Relaxed structures: CrMnAs

In CrMnAs, one Mn atom in 8 was replaced by Mg or Zn. All runs used one cell of 24 atoms, in which the atoms and the lattice relaxed.

Mg substituting for Mn in CrMnAs (P4/nmm), 1 in 8, spin-polarized, relaxed in PBEsol:
24
Lattice="7.164 0 0 0 7.3566 0 -3.582 3.6783 6.108" pbc="T T T"
Cr 0.091 3.678 0.013
Cr 3.491 3.678 0.013
As 0.037 1.806 1.663
As 3.545 1.806 1.663
As 0.037 5.551 1.663
As 3.545 5.551 1.663
Mn 1.791 3.678 1.985
Mg 5.373 3.678 2.038
Mn 1.791 7.357 2.041
Mn 5.373 7.357 1.968
Mn 0.024 5.541 4.118
Mn 3.558 5.541 4.118
Mn 0.024 9.172 4.118
Mn 3.558 9.172 4.118
As 1.791 3.678 4.39
As -1.791 7.357 4.377
As -1.791 3.678 4.512
As 1.791 7.357 4.507
Cr 0.039 3.678 6.105
Cr 3.543 3.678 6.105
Cr -1.791 5.543 6.071
Cr 1.791 5.452 6.096
Cr -1.791 9.17 6.071
Cr 1.791 9.261 6.096

Zn substituting for Mn in CrMnAs (P4/nmm), 1 in 8, spin-polarized, relaxed in PBEsol:
24
Lattice="7.1806 0 0 0 7.3574 0 -3.5903 3.6787 6.0351" pbc="T T T"
Cr 5.385 1.765 0.029
Cr 0.09 3.679 0.049
Cr 3.5 3.679 0.049
Cr 5.385 5.592 0.029
As 0.05 1.793 1.662
As 3.54 1.793 1.662
As 0.05 5.564 1.662
As 3.54 5.564 1.662
Zn 5.385 3.679 1.861
Mn 1.795 3.679 1.97
Mn 1.795 7.357 2.028
Mn 5.385 7.357 1.95
Mn 0.06 5.574 4.09
Mn 3.53 5.574 4.09
Mn 0.06 9.141 4.09
Mn 3.53 9.141 4.09
As -1.795 3.679 4.302
As -1.795 7.357 4.346
As 1.795 3.679 4.363
As 1.795 7.357 4.487
Cr -0.015 3.679 6.001
Cr 3.605 3.679 6.001
Cr -1.795 5.506 5.974
Cr -1.795 9.209 5.974
